Trigonal Rb4NaH5 from first principles

This crystal was built from Rb4KH5 (R-3m) by replacing K by Na.

How was it computed?
Structure relaxed by r2SCAN in our DFT code. Also run on that structure: the hybrid HSE06 (our DFT code) and LDA (Quantum ESPRESSO). Relaxed separately: PBEsol (our DFT code).

Computing times, on virtual CPUs of a shared AMD EPYC server
Method | k-points | One run
r2SCAN (our DFT code) | 7×7×7 | 58 s on 1 CPU
PBEsol (our DFT code) | 7×7×7 | 32 s on 1 CPU
LDA (Quantum ESPRESSO) | 7×7×7 | not given
HSE06 (our DFT code) | 4×4×4 | 29 s on 2 CPUs
One run is the wall time to compute the 10-atom cell from scratch, at fixed geometry with those k-points, plus any analysis of its bands, orbitals and charges, which differs between methods.

Where are the atoms?
data_Rb4NaH5
_symmetry_space_group_name_H-M 'R-3m'
_symmetry_Int_Tables_number 166
_cell_length_a 4.064
_cell_length_b 4.064
_cell_length_c 50.676
_cell_angle_alpha 90
_cell_angle_beta 90
_cell_angle_gamma 120
loop_
_atom_site_label
_atom_site_fract_x
_atom_site_fract_y
_atom_site_fract_z
H1 0 0 0.5
H2 0 0 0.0964
H3 0 0 0.3076
Na1 0 0 0
Rb1 0 0 0.2018
Rb2 0 0 0.3946

Rb has 6 H at 2.94 to 2.96 Å; Na has 6 H at 2.69 Å.

What is known of its stability?
At 0 K, r2SCAN finds no imaginary vibration at the zone centre.

What does the calculation predict?
Property | Method and value
Band gap (eV) | r2SCAN gives 3.32, HSE06 gives 3.88, PBEsol gives 2.68, LDA gives 2.50
Formation energy (eV/atom) | r2SCAN gives −0.227, PBEsol gives −0.160
Volume per atom (Å³) | r2SCAN gives 24.17, PBEsol gives 23.36
Mean static permittivity | PBEsol gives 14.0
Bulk modulus (GPa) | PBEsol gives 14
Harmonic-mean hole mass (m_e) | r2SCAN gives 1.60
Mean electronic permittivity | r2SCAN gives 2.73, PBEsol gives 3.07
Shear modulus (GPa) | PBEsol gives 7
Debye temperature from elasticity (K) | PBEsol gives 196

In r2SCAN the gap is indirect; the valence edge is mainly H s.